Relaxed structures: In2PAs

The amount of Se in strained In2PAs was varied, by putting it in place of one P atom in cells of 36 and 16 atoms. In each cell the atoms and the lattice normal to the strained plane relaxed.

In2PAs (Cm), under -1.5% of biaxial strain in the (10-10) plane ({211} on the underlying cubic axes), relaxed in PBEsol (Quantum ESPRESSO):
{"group": "Cm", "cell": {"a": 7.406, "b": 4.167, "c": 7.266, "beta": 110.42}, "sites": [["As", "2a", 0.374, 0.5, 0.6253], ["In", "2a", 0.0038, 0, 0.0085], ["In", "2a", 0.4991, 0, 0.4936], ["P", "2a", 0.3731, 0, 0.1226]]}

Se substituting for P in In2PAs (Cm), under -1.5% of biaxial strain in the (10-10) plane ({211} on the underlying cubic axes), 11.1% Se, relaxed in PBEsol (Quantum ESPRESSO):
36
Lattice="-6.8033 -6.2509 -1.2147 6.8033 -6.2509 1.2147 -6.8606 0 10.0436" pbc="T T T"
In -6.751 -6.255 -1.202
As -2.583 -8.334 -0.006
As -2.563 -4.186 -0.022
In 0.053 -4.163 0.013
As 4.24 -6.232 1.193
P -5.977 -6.265 1.26
In -3.446 -6.247 1.285
In -3.305 -2.084 1.289
Se 0.81 -8.334 2.474
P 0.826 -4.153 2.474
In 3.357 -4.171 2.499
In -6.751 -8.334 2.562
In -6.802 -4.293 2.639
As -2.593 -10.407 3.75
As -2.593 -6.262 3.75
As -2.57 -2.084 3.779
In 0.002 -6.125 3.854
P -6.004 -8.334 5.025
In -3.461 -4.177 5.044
In -3.477 -8.334 5.053
P -5.991 -4.163 5.053
In -6.78 -10.415 6.301
As -9.394 -6.257 6.291
In -6.78 -6.254 6.301
P 0.812 -6.255 6.268
In 3.342 -6.241 6.259
In -6.788 -2.084 6.323
As -2.594 -8.334 7.503
As -2.591 -4.161 7.505
P -6.011 -10.448 8.758
In -3.482 -10.418 8.768
In -3.482 -6.25 8.768
P -6.011 -6.221 8.758
P -6.031 -2.084 8.783
In -3.503 -2.084 8.779
In -6.847 -8.334 9.885

Se substituting for P in In2PAs (Cm), under -1.5% of biaxial strain in the (10-10) plane ({211} on the underlying cubic axes), 25% Se, relaxed in PBEsol (Quantum ESPRESSO):
16
Lattice="0 8.3345 0 -6.775 0 -5.0216 -6.827 -4.1672 2.585" pbc="T T T"
In -6.754 4.264 -4.926
In -6.754 8.238 -4.926
In -10.231 2.084 -3.674
In -10.106 6.251 -3.725
P -5.942 0.028 -2.503
P -5.942 4.139 -2.503
In -3.41 4.182 -2.506
In -3.41 8.32 -2.506
In -6.767 6.251 -1.354
As -9.376 -2.084 -1.216
As -9.347 2.084 -1.215
In -6.734 2.084 -1.18
As -2.585 0.032 -0.012
As -2.585 4.135 -0.012
Se -6.009 -2.084 1.273
P -5.987 2.084 1.301
